Relaxed structures: TaRu2Co

In TaRu2Co, every Ta atom was replaced by Mo or W. Each began in the structure of TaRu2Co, and the atoms and the lattice relaxed within its symmetry.

TaRu2Co (P4/mmm), relaxed in r2SCAN (our DFT code):
{"group": "P4/mmm", "cell": {"a": 3.793, "c": 3.788}, "sites": [["Co", "1c", 0.5, 0.5, 0], ["Ru", "2e", 0, 0.5, 0.5], ["Ta", "1a", 0, 0, 0]]}

TaRu2Co (P4/mmm), relaxed in LDA (VASP):
{"group": "P4/mmm", "cell": {"a": 3.749, "c": 3.762}, "sites": [["Co", "1c", 0.5, 0.5, 0], ["Ru", "2e", 0, 0.5, 0.5], ["Ta", "1a", 0, 0, 0]]}

TaRu2Co (P4/mmm), relaxed in MS2 (VASP):
{"group": "P4/mmm", "cell": {"a": 3.774, "c": 3.772}, "sites": [["Co", "1c", 0.5, 0.5, 0], ["Ru", "2e", 0, 0.5, 0.5], ["Ta", "1a", 0, 0, 0]]}

TaRu2Co (P4/mmm), relaxed in TM (VASP):
{"group": "P4/mmm", "cell": {"a": 3.789, "c": 3.794}, "sites": [["Co", "1c", 0.5, 0.5, 0], ["Ru", "2e", 0, 0.5, 0.5], ["Ta", "1a", 0, 0, 0]]}

MoRu2Co (P4/mmm), relaxed in r2SCAN (our DFT code):
{"group": "P4/mmm", "cell": {"a": 3.76, "c": 3.715}, "sites": [["Co", "1c", 0.5, 0.5, 0], ["Mo", "1a", 0, 0, 0], ["Ru", "2e", 0, 0.5, 0.5]]}

MoRu2Co (P4/mmm), relaxed in LDA (VASP):
{"group": "P4/mmm", "cell": {"a": 3.718, "c": 3.686}, "sites": [["Co", "1c", 0.5, 0.5, 0], ["Mo", "1a", 0, 0, 0], ["Ru", "2e", 0, 0.5, 0.5]]}

MoRu2Co (P4/mmm), relaxed in MS2 (VASP):
{"group": "P4/mmm", "cell": {"a": 3.742, "c": 3.705}, "sites": [["Co", "1c", 0.5, 0.5, 0], ["Mo", "1a", 0, 0, 0], ["Ru", "2e", 0, 0.5, 0.5]]}

MoRu2Co (P4/mmm), relaxed in TM (VASP):
{"group": "P4/mmm", "cell": {"a": 3.758, "c": 3.722}, "sites": [["Co", "1c", 0.5, 0.5, 0], ["Mo", "1a", 0, 0, 0], ["Ru", "2e", 0, 0.5, 0.5]]}

WRu2Co (P4/mmm), relaxed in r2SCAN (our DFT code):
{"group": "P4/mmm", "cell": {"a": 3.765, "c": 3.726}, "sites": [["Co", "1c", 0.5, 0.5, 0], ["Ru", "2e", 0, 0.5, 0.5], ["W", "1a", 0, 0, 0]]}

WRu2Co (P4/mmm), relaxed in LDA (VASP):
{"group": "P4/mmm", "cell": {"a": 3.726, "c": 3.702}, "sites": [["Co", "1c", 0.5, 0.5, 0], ["Ru", "2e", 0, 0.5, 0.5], ["W", "1a", 0, 0, 0]]}

WRu2Co (P4/mmm), relaxed in MS2 (VASP):
{"group": "P4/mmm", "cell": {"a": 3.74, "c": 3.7}, "sites": [["Co", "1c", 0.5, 0.5, 0], ["Ru", "2e", 0, 0.5, 0.5], ["W", "1a", 0, 0, 0]]}

WRu2Co (P4/mmm), relaxed in TM (VASP):
{"group": "P4/mmm", "cell": {"a": 3.763, "c": 3.736}, "sites": [["Co", "1c", 0.5, 0.5, 0], ["Ru", "2e", 0, 0.5, 0.5], ["W", "1a", 0, 0, 0]]}

MoRu2Co (P4/mmm), held on the lattice of TaRu2Co, spin-polarized, relaxed in r2SCAN (our DFT code):
{"group": "P4/mmm", "cell": {"a": 3.793, "c": 3.788}, "sites": [["Co", "1c", 0.5, 0.5, 0], ["Mo", "1a", 0, 0, 0], ["Ru", "2e", 0, 0.5, 0.5]]}

MoRu2Co (P4/mmm), held on the lattice of TaRu2Co, spin-polarized, relaxed in PBEsol (our DFT code):
{"group": "P4/mmm", "cell": {"a": 3.774, "c": 3.779}, "sites": [["Co", "1c", 0.5, 0.5, 0], ["Mo", "1a", 0, 0, 0], ["Ru", "2e", 0, 0.5, 0.5]]}

MoRu2Co (P4/mmm), held on the lattice of TaRu2Co, spin-polarized, relaxed in LDA (VASP):
{"group": "P4/mmm", "cell": {"a": 3.748, "c": 3.762}, "sites": [["Co", "1c", 0.5, 0.5, 0], ["Mo", "1a", 0, 0, 0], ["Ru", "2e", 0, 0.5, 0.5]]}

MoRu2Co (P4/mmm), held on the lattice of TaRu2Co, spin-polarized, relaxed in MS2 (VASP):
{"group": "P4/mmm", "cell": {"a": 3.773, "c": 3.773}, "sites": [["Co", "1c", 0.5, 0.5, 0], ["Mo", "1a", 0, 0, 0], ["Ru", "2e", 0, 0.5, 0.5]]}

MoRu2Co (P4/mmm), held on the lattice of TaRu2Co, spin-polarized, relaxed in TM (VASP):
{"group": "P4/mmm", "cell": {"a": 3.789, "c": 3.794}, "sites": [["Co", "1c", 0.5, 0.5, 0], ["Mo", "1a", 0, 0, 0], ["Ru", "2e", 0, 0.5, 0.5]]}
